Relaxed structures: Mo3ReS8

Shear strain was applied to Mo3ReS8 between [001] and [010]. The strain is the decrease of the right angle between them, in hundredths of a radian. Indices refer to the conventional cell of the ordered crystal (Imm2). On the hexagonal axes of the simpler crystal in which Mo and Re aren't told apart, [001] is of the type <10-10> and [010] is of the type <0001>. Only the atoms relaxed in the strained cells.

Mo3ReS8 (Imm2), +1.8% shear strain between [001] and [010], relaxed in PBE+D3(BJ) (VASP):
{"group": "Cm", "cell": {"a": 24.612, "b": 3.133, "c": 5.454, "beta": 101.77}, "sites": [["Mo", "2a", 0, 0, 0.6835], ["Mo", "2a", 0.2499, 0.5, 0.0846], ["Mo", "2a", 0.2501, 0, 0.5847], ["Re", "2a", 0.5, 0, 0.1471], ["S", "2a", 0.0628, 0, 0.3915], ["S", "2a", 0.0676, 0.5, 0.894], ["S", "2a", 0.1848, 0.5, 0.3577], ["S", "2a", 0.1849, 0, 0.857], ["S", "2a", 0.3151, 0, 0.9783], ["S", "2a", 0.3152, 0.5, 0.4775], ["S", "2a", 0.4325, 0, 0.7688], ["S", "2a", 0.4371, 0.5, 0.2753]]}

Mo3ReS8 (Imm2), +3.6% shear strain between [001] and [010], relaxed in PBE+D3(BJ) (VASP):
{"group": "Cm", "cell": {"a": 24.519, "b": 3.133, "c": 5.455, "beta": 100.78}, "sites": [["Mo", "2a", 0.25, 0.5, 0.0878], ["Mo", "2a", 0.2502, 0, 0.5878], ["Mo", "2a", 0.4999, 0.5, 0.6804], ["Re", "2a", 0.4999, 0, 0.1439], ["S", "2a", 0.0627, 0, 0.3835], ["S", "2a", 0.0675, 0.5, 0.8858], ["S", "2a", 0.1849, 0.5, 0.3658], ["S", "2a", 0.185, 0, 0.8651], ["S", "2a", 0.3152, 0, 0.9765], ["S", "2a", 0.3153, 0.5, 0.4758], ["S", "2a", 0.4324, 0, 0.7706], ["S", "2a", 0.437, 0.5, 0.2769]]}

Mo3ReS8 (Imm2), +5.4% shear strain between [001] and [010], relaxed in PBE+D3(BJ) (VASP):
{"group": "Cm", "cell": {"a": 24.427, "b": 3.133, "c": 5.456, "beta": 99.79}, "sites": [["Mo", "2a", 0.2503, 0.5, 0.095], ["Mo", "2a", 0.2504, 0, 0.5949], ["Mo", "2a", 0.4997, 0.5, 0.6733], ["Re", "2a", 0.4996, 0, 0.1367], ["S", "2a", 0.0625, 0, 0.3713], ["S", "2a", 0.0673, 0.5, 0.8734], ["S", "2a", 0.1851, 0.5, 0.378], ["S", "2a", 0.1853, 0, 0.8774], ["S", "2a", 0.3155, 0, 0.9787], ["S", "2a", 0.3155, 0.5, 0.478], ["S", "2a", 0.4321, 0, 0.7685], ["S", "2a", 0.4367, 0.5, 0.2747]]}
